Crystal record: Cd2Zn4S3Te3 (P3m1)

The starting structure is that of ZnS (P6_3mc), with 1/3 of the Zn replaced by Cd and 1/2 of the S replaced by Te in one ordered arrangement.

We optimised the atoms and lattice with plane-wave r2SCAN in our DFT code, keeping the symmetry. We then ran the hybrid HSE06 (our DFT code) on the result.

Computing times, on virtual CPUs of a shared AMD EPYC server
Method | k-points | One run
r2SCAN (our DFT code) | 7×7×1 | 64 s on 1 CPU
LAK (VASP) | 7×7×1 | not given
HSE06 (our DFT code) | 4×4×1 | 1.8 min on 1 CPU
PBEsol0 (our DFT code) | 4×4×1 | 1.9 min on 1 CPU
One run is the wall time to compute the 12-atom cell from scratch, at fixed geometry with those k-points, plus any analysis of its bands, orbitals and charges, which differs between methods.

Spin-orbit coupling is left out of the properties listed below, though the crystal holds Te. The formation energy's elemental references include the S8 molecule. For the thermal conductivity, force constants were fitted to randomly displaced supercells, with k-meshes of their own, for the phonons' Boltzmann equation with three-phonon, four-phonon and isotope scattering. The crystal is perfect, ordered and at its 0 K volume, and conduction and scattering by electrons are left out. With r2SCAN or PBEsol, half of about 90 measured crystals came within a fifth and nine in ten within a factor of 2, not counting the softest and most anharmonic, for which no value is given. Heat that tunnels between modes is added, by Wigner's formula. Where a gap was too narrow for Born charges, long-range dipole forces are left out, which in tests changed a value by up to about 10%. A random alloy can conduct several times less than an ordered one, and tens of times less if its masses differ widely. A learned potential lacks long-range dipole forces, and is typically 10 to 25% from DFT.

Trigonal, P3m1 (No. 156), with a = 4.172 Å, c = 20.630 Å
S 1c (2/3, 1/3, 0.7714), 1a (0, 0, 0.6286), 1a (0, 0, 0.1353)
Zn 1c (2/3, 1/3, 0.3403), 1c (2/3, 1/3, 0.6587), 1b (1/3, 2/3, 0.1654), 1a (0, 0, 0.5157)
Cd 1b (1/3, 2/3, 0.8124), 1a (0, 0, 0.0129)
Te 1b (1/3, 2/3, 0.9487), 1c (2/3, 1/3, 0.4674), 1b (1/3, 2/3, 0.2933)

At 0 K, r2SCAN finds no imaginary vibration at the zone centre.

Property | Method and value
Band gap (eV) | r2SCAN gives 0.36, HSE06 gives 0.80
Formation energy (eV/atom) | r2SCAN gives −0.661
Volume per atom (Å³) | r2SCAN gives 25.91
Mean lattice thermal conductivity at 300 K (W/(m K)) | r2SCAN gives 2.89

In r2SCAN the valence edge is mainly Te p. The hybrid PBEsol0 in our DFT code disagrees on the band gap, giving 1.35 eV. All-electron PBEsol in the program FLEUR disagrees on the band gap, giving 0.00 eV.